Relaxed structures: CrSi2

In CrSi2, every Cr atom was replaced by Mo or W. Each began in the structure of CrSi2, and the atoms and the lattice relaxed within its symmetry.

CrSi2 (P6422), relaxed in r2SCAN (VASP):
{"group": "P6_422", "cell": {"a": 4.366, "c": 6.317}, "sites": [["Cr", "3c", 0, 0.5, "1/3"], ["Si", "6i", 0.1661, 0.3323, 0]]}

MoSi2 (P6422), relaxed in r2SCAN (VASP):
{"group": "P6_422", "cell": {"a": 4.587, "c": 6.579}, "sites": [["Mo", "3c", 0, 0.5, "1/3"], ["Si", "6i", 0.1638, 0.3276, 0]]}

WSi2 (P6422), relaxed in r2SCAN (VASP):
{"group": "P6_422", "cell": {"a": 4.581, "c": 6.612}, "sites": [["Si", "6i", 0.1635, 0.3271, 0], ["W", "3c", 0, 0.5, "1/3"]]}

MoSi2 (P6422), held on the lattice of CrSi2, relaxed in r2SCAN (VASP):
{"group": "P6_422", "cell": {"a": 4.366, "c": 6.316}, "sites": [["Mo", "3c", 0, 0.5, "1/3"], ["Si", "6i", 0.1636, 0.3273, 0]]}

MoSi2 (P6422), held on the lattice of CrSi2, relaxed in PBEsol (VASP):
{"group": "P6_422", "cell": {"a": 4.367, "c": 6.316}, "sites": [["Mo", "3c", 0, 0.5, "1/3"], ["Si", "6i", 0.1639, 0.3279, 0]]}
